Relaxed structures: Cd2SeTe

A uniaxial stress strained Cd2SeTe along [001]. Positive strain is tensile. The atoms and the rest of the lattice relaxed, so that the only stress is the imposed one.

Cd2SeTe (P-4m2), relaxed in HSE06 (VASP):
{"group": "P-4m2", "cell": {"a": 4.498, "c": 6.344}, "sites": [["Cd", "2g", 0, 0.5, 0.2672], ["Se", "1c", 0.5, 0.5, 0.5], ["Te", "1a", 0, 0, 0]]}

Cd2SeTe (P-4m2), -0.75% uniaxial strain along [001], relaxed in r2SCAN (VASP):
{"group": "P-4m2", "cell": {"a": 4.511, "c": 6.279}, "sites": [["Cd", "2g", 0, 0.5, 0.2678], ["Se", "1c", 0.5, 0.5, 0.5], ["Te", "1a", 0, 0, 0]]}

Cd2SeTe (P-4m2), -0.75% uniaxial strain along [001], relaxed in PBEsol (Quantum ESPRESSO):
{"group": "P-4m2", "cell": {"a": 4.473, "c": 6.232}, "sites": [["Cd", "2g", 0, 0.5, 0.2681], ["Se", "1c", 0.5, 0.5, 0.5], ["Te", "1a", 0, 0, 0]]}

Cd2SeTe (P-4m2), -0.75% uniaxial strain along [001], relaxed in LDA (GPAW):
{"group": "P-4m2", "cell": {"a": 4.402, "c": 6.129}, "sites": [["Cd", "2g", 0, 0.5, 0.267], ["Se", "1c", 0.5, 0.5, 0.5], ["Te", "1a", 0, 0, 0]]}

Cd2SeTe (P-4m2), -0.75% uniaxial strain along [001], relaxed in HSE06 (VASP):
{"group": "P-4m2", "cell": {"a": 4.511, "c": 6.296}, "sites": [["Cd", "2g", 0, 0.5, 0.2674], ["Se", "1c", 0.5, 0.5, 0.5], ["Te", "1a", 0, 0, 0]]}

Cd2SeTe (P-4m2), -1.5% uniaxial strain along [001], relaxed in r2SCAN (VASP):
{"group": "P-4m2", "cell": {"a": 4.525, "c": 6.232}, "sites": [["Cd", "2g", 0, 0.5, 0.268], ["Se", "1c", 0.5, 0.5, 0.5], ["Te", "1a", 0, 0, 0]]}

Cd2SeTe (P-4m2), -1.5% uniaxial strain along [001], relaxed in PBEsol (Quantum ESPRESSO):
{"group": "P-4m2", "cell": {"a": 4.487, "c": 6.185}, "sites": [["Cd", "2g", 0, 0.5, 0.2683], ["Se", "1c", 0.5, 0.5, 0.5], ["Te", "1a", 0, 0, 0]]}

Cd2SeTe (P-4m2), -1.5% uniaxial strain along [001], relaxed in LDA (GPAW):
{"group": "P-4m2", "cell": {"a": 4.415, "c": 6.083}, "sites": [["Cd", "2g", 0, 0.5, 0.2672], ["Se", "1c", 0.5, 0.5, 0.5], ["Te", "1a", 0, 0, 0]]}

Cd2SeTe (P-4m2), -1.5% uniaxial strain along [001], relaxed in HSE06 (VASP):
{"group": "P-4m2", "cell": {"a": 4.525, "c": 6.248}, "sites": [["Cd", "2g", 0, 0.5, 0.2676], ["Se", "1c", 0.5, 0.5, 0.5], ["Te", "1a", 0, 0, 0]]}

Cd2SeTe (P-4m2), -2.25% uniaxial strain along [001], relaxed in r2SCAN (VASP):
{"group": "P-4m2", "cell": {"a": 4.539, "c": 6.184}, "sites": [["Cd", "2g", 0, 0.5, 0.2682], ["Se", "1c", 0.5, 0.5, 0.5], ["Te", "1a", 0, 0, 0]]}

Cd2SeTe (P-4m2), -2.25% uniaxial strain along [001], relaxed in PBEsol (Quantum ESPRESSO):
{"group": "P-4m2", "cell": {"a": 4.5, "c": 6.137}, "sites": [["Cd", "2g", 0, 0.5, 0.2685], ["Se", "1c", 0.5, 0.5, 0.5], ["Te", "1a", 0, 0, 0]]}

Cd2SeTe (P-4m2), -2.25% uniaxial strain along [001], relaxed in LDA (GPAW):
{"group": "P-4m2", "cell": {"a": 4.429, "c": 6.037}, "sites": [["Cd", "2g", 0, 0.5, 0.2674], ["Se", "1c", 0.5, 0.5, 0.5], ["Te", "1a", 0, 0, 0]]}

Cd2SeTe (P-4m2), -2.25% uniaxial strain along [001], relaxed in HSE06 (VASP):
{"group": "P-4m2", "cell": {"a": 4.539, "c": 6.201}, "sites": [["Cd", "2g", 0, 0.5, 0.2678], ["Se", "1c", 0.5, 0.5, 0.5], ["Te", "1a", 0, 0, 0]]}

Cd2SeTe (P-4m2), -2.25% uniaxial strain along [001], other dimensions held, relaxed in r2SCAN (VASP):
{"group": "P-4m2", "cell": {"a": 4.497, "c": 6.184}, "sites": [["Cd", "2g", 0, 0.5, 0.2682], ["Se", "1c", 0.5, 0.5, 0.5], ["Te", "1a", 0, 0, 0]]}

Cd2SeTe (P-4m2), -2.25% uniaxial strain along [001], other dimensions held, relaxed in PBEsol (Quantum ESPRESSO):
{"group": "P-4m2", "cell": {"a": 4.459, "c": 6.137}, "sites": [["Cd", "2g", 0, 0.5, 0.2686], ["Se", "1c", 0.5, 0.5, 0.5], ["Te", "1a", 0, 0, 0]]}

Cd2SeTe (P-4m2), -2.25% uniaxial strain along [001], other dimensions held, relaxed in LDA (GPAW):
{"group": "P-4m2", "cell": {"a": 4.388, "c": 6.037}, "sites": [["Cd", "2g", 0, 0.5, 0.2675], ["Se", "1c", 0.5, 0.5, 0.5], ["Te", "1a", 0, 0, 0]]}

Cd2SeTe (P-4m2), -2.25% uniaxial strain along [001], other dimensions held, relaxed in HSE06 (VASP):
{"group": "P-4m2", "cell": {"a": 4.498, "c": 6.201}, "sites": [["Cd", "2g", 0, 0.5, 0.2678], ["Se", "1c", 0.5, 0.5, 0.5], ["Te", "1a", 0, 0, 0]]}
